Crystal record: NaLi2Sb (R3m)

NaLi2Sb was derived from NaLi2P (R3m) by replacing P by Sb.

How was it computed?
Structure relaxed by r2SCAN in the program VASP. Relaxed separately: the hybrid HSE06 (VASP).

Computing times, on virtual CPUs of a shared Intel Xeon server
Method | k-points | One run
r2SCAN (VASP) | 8×8×8 | not given
TASK (GPAW) | 8×8×8 | 2.7 min on 2 CPUs
mBJ+SOC (VASP) | 8×8×8 | not given
M11 (VASP) | 5×5×5 | not given
HSE06 (VASP) | 4×4×4 | not given
One run is the wall time to compute the 4-atom cell from scratch, at fixed geometry with those k-points, plus any analysis of its bands, orbitals and charges, which differs between methods. Semilocal runs correct the energies, forces and stresses of HSE06 (VASP) for a coarse k-mesh, and a single run's time leaves them out.

Spin-orbit coupling is left out of the gap, though the crystal holds Sb. A mobility here is the drift mobility that phonons alone allow, with no impurities, defects or alloy disorder; a Hall mobility can be 0.6 to 2 times that. It is from the Boltzmann equation at the r2SCAN geometry, with bands fitted to a separate HSE06 run and spin–orbit coupling added. The phonons and couplings are PBEsol's, as the program for them takes no meta-GGA. The phonons are adjusted to match the speeds of sound and zone-centre vibrations of r2SCAN (VASP), and PBEsol's permittivity is lowered by a rule tuned to measured ones. In tests with r2SCAN the mobility was 0.7 to 1.2 times the highest measured one for the purest crystals (Si, Ge, GaAs and InP). Across 33 crystals this ratio was typically 1.3, as it was with PBEsol, and between 0.8 and 5 in four cases out of five. A change of under about 10% can be numerical. The HSE06 k-mesh is coarse, which can put its gap about 0.05 eV off.

What does the calculation predict?
Property | Method and value
Band gap (eV) | r2SCAN gives 1.04, HSE06 gives 1.10
Formation energy (eV/atom) | r2SCAN gives −0.638, HSE06 gives −0.596
Volume per atom (Å³) | r2SCAN gives 25.01, HSE06 gives 25.02
Electron mobility at 300 K (mean over directions), in cm²/(V s) | r2SCAN gives 274

In r2SCAN the gap is direct; the valence edge is mainly Sb p; the conduction edge is mainly Sb s and Na s. M11 typically makes a semiconductor's gap 4.2 eV too wide. The hybrid M11 in the program VASP disagrees on the band gap, giving 4.77 eV. TASK in the program GPAW disagrees on the band gap, giving 2.10 eV.

What is known of its stability?
At 0 K, r2SCAN finds no imaginary vibration at the zone centre.

Where are the atoms?
data_NaLi2Sb
_symmetry_space_group_name_H-M 'R3m'
_symmetry_Int_Tables_number 160
_cell_length_a 4.726
_cell_length_b 4.726
_cell_length_c 15.516
_cell_angle_alpha 90
_cell_angle_beta 90
_cell_angle_gamma 120
loop_
_atom_site_label
_atom_site_fract_x
_atom_site_fract_y
_atom_site_fract_z
Li1 0 0 0.1862
Li2 0 0 0.4709
Na1 0 0 0.0017
Sb1 0 0 0.7991